Relaxed structures: Ca2AuBi

Biaxial strain was applied to Ca2AuBi in the (001) plane. Positive strain is tensile. The atoms and the rest of the lattice relaxed, so that the only stress is the imposed one.

Ca2AuBi (Fm-3m), relaxed in HSE06 (our DFT code):
{"group": "Fm-3m", "cell": {"a": 7.61}, "sites": [["Au", "4a", 0, 0, 0], ["Bi", "4b", 0, 0, 0.5], ["Ca", "8c", 0.25, 0.25, 0.25]]}

Ca2AuBi (Fm-3m), relaxed in SOGGA (VASP):
{"group": "Fm-3m", "cell": {"a": 7.463}, "sites": [["Au", "4a", 0, 0, 0], ["Bi", "4b", 0, 0, 0.5], ["Ca", "8c", 0.25, 0.25, 0.25]]}

Ca2AuBi (Fm-3m), relaxed in revTPSS (VASP):
{"group": "Fm-3m", "cell": {"a": 7.539}, "sites": [["Au", "4a", 0, 0, 0], ["Bi", "4b", 0, 0, 0.5], ["Ca", "8c", 0.25, 0.25, 0.25]]}

Ca2AuBi (Fm-3m), relaxed in r2SCANh (our DFT code):
{"group": "Fm-3m", "cell": {"a": 7.582}, "sites": [["Au", "4a", 0, 0, 0], ["Bi", "4b", 0, 0, 0.5], ["Ca", "8c", 0.25, 0.25, 0.25]]}

Ca2AuBi (Fm-3m), -0.75% biaxial strain in the (001) plane, relaxed in HSE06 (our DFT code):
{"group": "I4/mmm", "cell": {"a": 5.341, "c": 7.632}, "sites": [["Au", "2a", 0, 0, 0], ["Bi", "2b", 0, 0, 0.5], ["Ca", "4d", 0, 0.5, 0.25]]}

Ca2AuBi (Fm-3m), -0.75% biaxial strain in the (001) plane, relaxed in PBEsol (VASP):
{"group": "I4/mmm", "cell": {"a": 5.254, "c": 7.517}, "sites": [["Au", "2a", 0, 0, 0], ["Bi", "2b", 0, 0, 0.5], ["Ca", "4d", 0, 0.5, 0.25]]}

Ca2AuBi (Fm-3m), -0.75% biaxial strain in the (001) plane, relaxed in r2SCAN (our DFT code):
{"group": "I4/mmm", "cell": {"a": 5.316, "c": 7.598}, "sites": [["Au", "2a", 0, 0, 0], ["Bi", "2b", 0, 0, 0.5], ["Ca", "4d", 0, 0.5, 0.25]]}

Ca2AuBi (Fm-3m), -0.75% biaxial strain in the (001) plane, relaxed in SOGGA (VASP):
{"group": "I4/mmm", "cell": {"a": 5.237, "c": 7.495}, "sites": [["Au", "2a", 0, 0, 0], ["Bi", "2b", 0, 0, 0.5], ["Ca", "4d", 0, 0.5, 0.25]]}

Ca2AuBi (Fm-3m), -0.75% biaxial strain in the (001) plane, relaxed in revTPSS (VASP):
{"group": "I4/mmm", "cell": {"a": 5.291, "c": 7.568}, "sites": [["Au", "2a", 0, 0, 0], ["Bi", "2b", 0, 0, 0.5], ["Ca", "4d", 0, 0.5, 0.25]]}

Ca2AuBi (Fm-3m), -0.75% biaxial strain in the (001) plane, relaxed in r2SCANh (our DFT code):
{"group": "I4/mmm", "cell": {"a": 5.321, "c": 7.604}, "sites": [["Au", "2a", 0, 0, 0], ["Bi", "2b", 0, 0, 0.5], ["Ca", "4d", 0, 0.5, 0.25]]}

Ca2AuBi (Fm-3m), -1.5% biaxial strain in the (001) plane, relaxed in HSE06 (our DFT code):
{"group": "I4/mmm", "cell": {"a": 5.3, "c": 7.657}, "sites": [["Au", "2a", 0, 0, 0], ["Bi", "2b", 0, 0, 0.5], ["Ca", "4d", 0, 0.5, 0.25]]}

Ca2AuBi (Fm-3m), -1.5% biaxial strain in the (001) plane, relaxed in PBEsol (VASP):
{"group": "I4/mmm", "cell": {"a": 5.214, "c": 7.55}, "sites": [["Au", "2a", 0, 0, 0], ["Bi", "2b", 0, 0, 0.5], ["Ca", "4d", 0, 0.5, 0.25]]}

Ca2AuBi (Fm-3m), -1.5% biaxial strain in the (001) plane, relaxed in r2SCAN (our DFT code):
{"group": "I4/mmm", "cell": {"a": 5.276, "c": 7.623}, "sites": [["Au", "2a", 0, 0, 0], ["Bi", "2b", 0, 0, 0.5], ["Ca", "4d", 0, 0.5, 0.25]]}

Ca2AuBi (Fm-3m), -1.5% biaxial strain in the (001) plane, relaxed in SOGGA (VASP):
{"group": "I4/mmm", "cell": {"a": 5.198, "c": 7.531}, "sites": [["Au", "2a", 0, 0, 0], ["Bi", "2b", 0, 0, 0.5], ["Ca", "4d", 0, 0.5, 0.25]]}

Ca2AuBi (Fm-3m), -1.5% biaxial strain in the (001) plane, relaxed in revTPSS (VASP):
{"group": "I4/mmm", "cell": {"a": 5.251, "c": 7.599}, "sites": [["Au", "2a", 0, 0, 0], ["Bi", "2b", 0, 0, 0.5], ["Ca", "4d", 0, 0.5, 0.25]]}

Ca2AuBi (Fm-3m), -1.5% biaxial strain in the (001) plane, relaxed in r2SCANh (our DFT code):
{"group": "I4/mmm", "cell": {"a": 5.281, "c": 7.628}, "sites": [["Au", "2a", 0, 0, 0], ["Bi", "2b", 0, 0, 0.5], ["Ca", "4d", 0, 0.5, 0.25]]}

Ca2AuBi (Fm-3m), -2.25% biaxial strain in the (001) plane, relaxed in HSE06 (our DFT code):
{"group": "I4/mmm", "cell": {"a": 5.26, "c": 7.684}, "sites": [["Au", "2a", 0, 0, 0], ["Bi", "2b", 0, 0, 0.5], ["Ca", "4d", 0, 0.5, 0.25]]}

Ca2AuBi (Fm-3m), -2.25% biaxial strain in the (001) plane, relaxed in PBEsol (VASP):
{"group": "I4/mmm", "cell": {"a": 5.174, "c": 7.587}, "sites": [["Au", "2a", 0, 0, 0], ["Bi", "2b", 0, 0, 0.5], ["Ca", "4d", 0, 0.5, 0.25]]}

Ca2AuBi (Fm-3m), -2.25% biaxial strain in the (001) plane, relaxed in r2SCAN (our DFT code):
{"group": "I4/mmm", "cell": {"a": 5.236, "c": 7.651}, "sites": [["Au", "2a", 0, 0, 0], ["Bi", "2b", 0, 0, 0.5], ["Ca", "4d", 0, 0.5, 0.25]]}

Ca2AuBi (Fm-3m), -2.25% biaxial strain in the (001) plane, relaxed in SOGGA (VASP):
{"group": "I4/mmm", "cell": {"a": 5.158, "c": 7.571}, "sites": [["Au", "2a", 0, 0, 0], ["Bi", "2b", 0, 0, 0.5], ["Ca", "4d", 0, 0.5, 0.25]]}

Ca2AuBi (Fm-3m), -2.25% biaxial strain in the (001) plane, relaxed in LDA (GPAW):
{"group": "I4/mmm", "cell": {"a": 5.103, "c": 7.496}, "sites": [["Au", "2a", 0, 0, 0], ["Bi", "2b", 0, 0, 0.5], ["Ca", "4d", 0, 0.5, 0.25]]}

Ca2AuBi (Fm-3m), -2.25% biaxial strain in the (001) plane, relaxed in revTPSS (VASP):
{"group": "I4/mmm", "cell": {"a": 5.211, "c": 7.634}, "sites": [["Au", "2a", 0, 0, 0], ["Bi", "2b", 0, 0, 0.5], ["Ca", "4d", 0, 0.5, 0.25]]}

Ca2AuBi (Fm-3m), -2.25% biaxial strain in the (001) plane, relaxed in r2SCANh (our DFT code):
{"group": "I4/mmm", "cell": {"a": 5.24, "c": 7.654}, "sites": [["Au", "2a", 0, 0, 0], ["Bi", "2b", 0, 0, 0.5], ["Ca", "4d", 0, 0.5, 0.25]]}

Ca2AuBi (Fm-3m), -2.25% biaxial strain in the (001) plane, other dimensions held, relaxed in HSE06 (our DFT code):
{"group": "I4/mmm", "cell": {"a": 5.26, "c": 7.61}, "sites": [["Au", "2a", 0, 0, 0], ["Bi", "2b", 0, 0, 0.5], ["Ca", "4d", 0, 0.5, 0.25]]}

Ca2AuBi (Fm-3m), -2.25% biaxial strain in the (001) plane, other dimensions held, relaxed in PBEsol (VASP):
{"group": "I4/mmm", "cell": {"a": 5.174, "c": 7.486}, "sites": [["Au", "2a", 0, 0, 0], ["Bi", "2b", 0, 0, 0.5], ["Ca", "4d", 0, 0.5, 0.25]]}

Ca2AuBi (Fm-3m), -2.25% biaxial strain in the (001) plane, other dimensions held, relaxed in r2SCAN (our DFT code):
{"group": "I4/mmm", "cell": {"a": 5.236, "c": 7.575}, "sites": [["Au", "2a", 0, 0, 0], ["Bi", "2b", 0, 0, 0.5], ["Ca", "4d", 0, 0.5, 0.25]]}

Ca2AuBi (Fm-3m), -2.25% biaxial strain in the (001) plane, other dimensions held, relaxed in SOGGA (VASP):
{"group": "I4/mmm", "cell": {"a": 5.158, "c": 7.463}, "sites": [["Au", "2a", 0, 0, 0], ["Bi", "2b", 0, 0, 0.5], ["Ca", "4d", 0, 0.5, 0.25]]}

Ca2AuBi (Fm-3m), -2.25% biaxial strain in the (001) plane, other dimensions held, relaxed in revTPSS (VASP):
{"group": "I4/mmm", "cell": {"a": 5.211, "c": 7.539}, "sites": [["Au", "2a", 0, 0, 0], ["Bi", "2b", 0, 0, 0.5], ["Ca", "4d", 0, 0.5, 0.25]]}

Ca2AuBi (Fm-3m), -2.25% biaxial strain in the (001) plane, other dimensions held, relaxed in r2SCANh (our DFT code):
{"group": "I4/mmm", "cell": {"a": 5.24, "c": 7.581}, "sites": [["Au", "2a", 0, 0, 0], ["Bi", "2b", 0, 0, 0.5], ["Ca", "4d", 0, 0.5, 0.25]]}
